Relaxed structures: MgZn4O5

Biaxial strain was applied to MgZn4O5 in the (0001) plane. Positive strain is tensile. Indices refer to the conventional cell of the ordered crystal (R3m). On the cubic axes of the simpler crystal in which Mg and Zn aren't told apart, (0001) is of the type {111}. The atoms and the rest of the lattice relaxed, so that the only stress is the imposed one.

MgZn4O5 (R3m), +4.5% biaxial strain in the (0001) plane, relaxed in PBE (VASP):
{"group": "R3m", "cell": {"a": 3.419, "c": 38.684}, "sites": [["Mg", "3a", 0, 0, 0.2014], ["O", "3a", 0, 0, 0.1496], ["O", "3a", 0, 0, 0.3489], ["O", "3a", 0, 0, 0.5486], ["O", "3a", 0, 0, 0.749], ["O", "3a", 0, 0, 0.9488], ["Zn", "3a", 0, 0, 0.001], ["Zn", "3a", 0, 0, 0.401], ["Zn", "3a", 0, 0, 0.6006], ["Zn", "3a", 0, 0, 0.801]]}

MgZn4O5 (R3m), +4.5% biaxial strain in the (0001) plane, other dimensions held, relaxed in PBE (VASP):
{"group": "R3m", "cell": {"a": 3.419, "c": 39.961}, "sites": [["Mg", "3a", 0, 0, 0.201], ["O", "3a", 0, 0, 0.1501], ["O", "3a", 0, 0, 0.3494], ["O", "3a", 0, 0, 0.5491], ["O", "3a", 0, 0, 0.7495], ["O", "3a", 0, 0, 0.9493], ["Zn", "3a", 0, 0, 0.0004], ["Zn", "3a", 0, 0, 0.4005], ["Zn", "3a", 0, 0, 0.6001], ["Zn", "3a", 0, 0, 0.8005]]}
